Relaxed structures: Cr3Rh

Superlattices of Cr3Rh and Cr3Co were built with (001) interfaces. Each has n planes of Rh and then n of Co, and n was varied. Each stands free: its atoms and lattice relaxed, so the two kinds of layer share one in-plane lattice. The two pure crystals are given unstrained, in the same structure.

Cr3Rh (Pm-3n), relaxed in MS0 (VASP):
{"group": "Pm-3n", "cell": {"a": 4.569}, "sites": [["Cr", "6c", 0, 0.5, 0.25], ["Rh", "2a", 0, 0, 0]]}

Cr6CoRh (Pm-3), 1 + 1 superlattice, spin-polarized, relaxed in PBEsol (VASP):
{"group": "Pm-3", "cell": {"a": 4.509}, "sites": [["Co", "1a", 0, 0, 0], ["Cr", "6f", 0, 0.5, 0.2373], ["Rh", "1b", 0.5, 0.5, 0.5]]}

Cr6CoRh (Pm-3), 1 + 1 superlattice, spin-polarized, relaxed in MS0 (VASP) (doubtful):
{"group": "Pm-3", "cell": {"a": 4.563}, "sites": [["Co", "1a", 0, 0, 0], ["Cr", "6f", 0, 0.5, 0.2384], ["Rh", "1b", 0.5, 0.5, 0.5]]}

Cr6CoRh (P-4m2), 2 + 2 superlattice, spin-polarized, relaxed in PBEsol (VASP):
{"group": "P-4m2", "cell": {"a": 4.499, "c": 9.033}, "sites": [["Co", "2g", 0, 0.5, 0.1233], ["Cr", "1b", 0.5, 0.5, 0], ["Cr", "1c", 0.5, 0.5, 0.5], ["Cr", "2f", 0.5, 0.5, 0.2437], ["Cr", "4j", 0, 0.2475, 0.8808], ["Cr", "4j", 0, 0.2568, 0.3658], ["Rh", "2g", 0, 0.5, 0.624]]}

Cr3Co (Pm-3n), spin-polarized, relaxed in MS0 (VASP):
{"group": "Pm-3n", "cell": {"a": 4.444}, "sites": [["Co", "2a", 0, 0, 0], ["Cr", "6c", 0, 0.5, 0.25]]}
